Relaxed structures: Mn2FeInN

One point defect at a time was put into Mn2FeInN: Fe vacancy; Fe-on-In antisite. The perfect cell has 30 atoms. Its lattice was held, and the atoms relaxed.

Mn2FeInN (P4/mmm), spin-polarized, relaxed in r2SCAN:
{"group": "P4/mmm", "cell": {"a": 4.118, "c": 3.803}, "sites": [["Fe", "1a", 0, 0, 0], ["In", "1c", 0.5, 0.5, 0], ["Mn", "2e", 0, 0.5, 0.5], ["N", "1b", 0, 0, 0.5]]}

A neutral Fe vacancy in Mn2FeInN (P4/mmm), 30-atom cell, spin-polarized, relaxed in r2SCAN:
{"group": "C2/m", "cell": {"a": 11.211, "b": 8.236, "c": 8.65, "beta": 104.3}, "sites": [["Fe", "2b", 0, 0.5, 0], ["Fe", "4i", 0.1708, 0.5, 0.6717], ["Fe", "4i", 0.1714, 0, 0.6626], ["In", "4h", 0, 0.2457, 0.5], ["In", "8j", 0.1656, 0.2515, 0.1662], ["Mn", "4f", 0.25, 0.25, 0.5], ["Mn", "4i", 0.0784, 0, 0.3254], ["Mn", "4i", 0.0798, 0.5, 0.3381], ["Mn", "4i", 0.2438, 0, 0.9987], ["Mn", "8j", 0.0832, 0.2446, 0.8358], ["N", "4i", 0.0861, 0, 0.8304], ["N", "4i", 0.0863, 0.5, 0.8363], ["N", "4i", 0.2489, 0, 0.4942]]}

A neutral Fe vacancy in Mn2FeInN (P4/mmm), 30-atom cell, spin-polarized, relaxed in PBEsol (doubtful):
{"group": "C2/m", "cell": {"a": 10.814, "b": 7.605, "c": 8.577, "beta": 109.0}, "sites": [["Fe", "2b", 0, 0.5, 0], ["Fe", "4i", 0.1719, 0.5, 0.6691], ["Fe", "4i", 0.1743, 0, 0.6732], ["In", "4h", 0, 0.2544, 0.5], ["In", "8j", 0.1545, 0.2368, 0.1587], ["Mn", "4f", 0.25, 0.25, 0.5], ["Mn", "4i", 0.0771, 0, 0.3397], ["Mn", "4i", 0.0835, 0.5, 0.3318], ["Mn", "4i", 0.2462, 0.5, 0.0077], ["Mn", "8j", 0.0917, 0.2488, 0.8285], ["N", "4i", 0.0848, 0.5, 0.8337], ["N", "4i", 0.0882, 0, 0.8289], ["N", "4i", 0.2499, 0, 0.499]]}

A neutral Fe-on-In antisite in Mn2FeInN (P4/mmm), 30-atom cell, spin-polarized, relaxed in r2SCAN:
{"group": "C2/m", "cell": {"a": 11.211, "b": 8.236, "c": 8.65, "beta": 104.3}, "sites": [["Fe", "2d", 0, 0.5, 0.5], ["Fe", "4g", 0, 0.2508, 0], ["Fe", "8j", 0.1658, 0.2512, 0.6666], ["In", "2c", 0, 0, 0.5], ["In", "4i", 0.1646, 0.5, 0.1658], ["In", "4i", 0.1646, 0, 0.1692], ["Mn", "4e", 0.25, 0.25, 0], ["Mn", "4i", 0.0835, 0.5, 0.8196], ["Mn", "4i", 0.0843, 0, 0.8323], ["Mn", "4i", 0.2417, 0.5, 0.5026], ["Mn", "8j", 0.08, 0.2568, 0.3427], ["N", "4f", 0.25, 0.25, 0.5], ["N", "8j", 0.0819, 0.2513, 0.8325]]}

A neutral Fe-on-In antisite in Mn2FeInN (P4/mmm), 30-atom cell, spin-polarized, relaxed in PBEsol (doubtful: it relaxed to a cell whose proportions differ from the given one's by over 8%):
{"group": "C2/m", "cell": {"a": 10.814, "b": 7.605, "c": 8.577, "beta": 109.0}, "sites": [["Fe", "2d", 0, 0.5, 0.5], ["Fe", "4g", 0, 0.2506, 0], ["Fe", "8j", 0.162, 0.257, 0.6615], ["In", "2c", 0, 0, 0.5], ["In", "4i", 0.1662, 0, 0.1682], ["In", "4i", 0.1677, 0.5, 0.1677], ["Mn", "4e", 0.25, 0.25, 0], ["Mn", "4i", 0.0828, 0.5, 0.8275], ["Mn", "4i", 0.0832, 0, 0.8338], ["Mn", "4i", 0.2453, 0.5, 0.5008], ["Mn", "8j", 0.0817, 0.254, 0.3367], ["N", "4f", 0.25, 0.25, 0.5], ["N", "8j", 0.0834, 0.2504, 0.8326]]}
